Tetragonal MgTaOs2 from first principles

This crystal was built from MgTaRu2 (P4/mmm) by replacing Ru by Os.

Method
PBEsol: plane-wave DFT (VASP), gave the structure
HSE06: hybrid DFT (our DFT code), relaxed for itself
HISS+SOC: hybrid DFT (our DFT code), relaxed for itself
PBEsol+SOC: plane-wave DFT (our DFT code), relaxed for itself

Computing times, on virtual CPUs of a shared AMD EPYC server
Method | k-points | One run
PBEsol (VASP) | 12×12×6 | not given
PBEsol+SOC (our DFT code) | 12×12×6 | 33 s on 1 CPU
r2SCAN (VASP) | 12×12×6 | not given
HISS+SOC (our DFT code) | 10×10×5 | 86 s on 8 CPUs
HSE06 (our DFT code) | 10×10×5 | 41 s on 2 CPUs
RPA@r2SCAN (VASP) | n/a | not given
One run is the wall time to compute the 4-atom cell from scratch, at fixed geometry with those k-points, plus any analysis of its bands, orbitals and charges, which differs between methods. The RPA's time for a cell covers about twenty starts of its program, on the primitive cell and several k-meshes, which count as one run.

Optical values are for the mean permittivity over polarisations, from direct transitions, broadened by 0.1 eV or more, and lack excitons, local fields and phonons. They have a k-mesh of their own (30×30×16), which can leave them a few per cent off. Free electrons have Gaussian fillings of 0.2 eV here, and an assumed damping of 0.1 eV. In tests on known metals, the reflectance of orange or red light was typically 5 points off, but up to 30 in coloured ones such as copper and gold. In tests on known crystals, the index and extinction at 193 nm were typically 0.1 off, and at times 0.6. HSE06 tends to make a metal's bands too wide and its moments too large, so a GGA is often nearer to measurement. HISS+SOC tends to make a metal's bands too wide and its moments too large, so a GGA is often nearer to measurement. HISS is a doubly range-separated hybrid on PBE, with exact exchange only at middle range. The density of states is a broadened average over interpolated bands, and can be 20% or more from the value at the Fermi level itself.

Structure
{"space_group": "P4/mmm (No. 123)", "abc_angstrom": [3.14, 3.14, 6.207], "angles": [90, 90, 90], "sites": [["Mg", "1a", 0, 0, 0], ["Os", "2h", 0.5, 0.5, 0.255], ["Ta", "1b", 0, 0, 0.5]]}

Stability
At 0 K, PBEsol finds no imaginary vibration at the zone centre. The RPA's numerical error is about 5 meV per atom in a crystal with a clear gap and 15 in one without, or at times three times that, so it doesn't resolve smaller differences. In RPA@r2SCAN (VASP), at the PBEsol geometry and so with some strain energy, this crystal's formation energy from the elements is −0.134 eV/atom.

Properties
Property | PBEsol | HSE06 | HISS+SOC | PBEsol+SOC
Formation energy (eV/atom) | −0.126 | −0.255 | n/a | −0.111
Volume per atom (Å³) | 15.30 | 15.35 | 15.26 | 15.28
Reflectance at 589 nm (%) | 51.8 | n/a | n/a | n/a
Refractive index at 589 nm | 4.73 | n/a | n/a | n/a
Extinction coefficient at 193 nm | 2.87 | n/a | n/a | n/a
Bulk modulus (GPa) | 215 | 216 | n/a | 210
Density of states at E_F (states/eV per atom) | 0.65 | 0.51 | 0.47 | 0.66
Shear modulus (GPa) | 107 | 111 | n/a | 108
Debye temperature from elasticity (K) | 347 | 354 | n/a | 349

It has no band gap in PBEsol, and the states at the Fermi level are mainly Os d. It has none in HISS+SOC or HSE06 either. The machine-learned potential SevenNet-0 disagrees on the shear modulus, giving 51 GPa.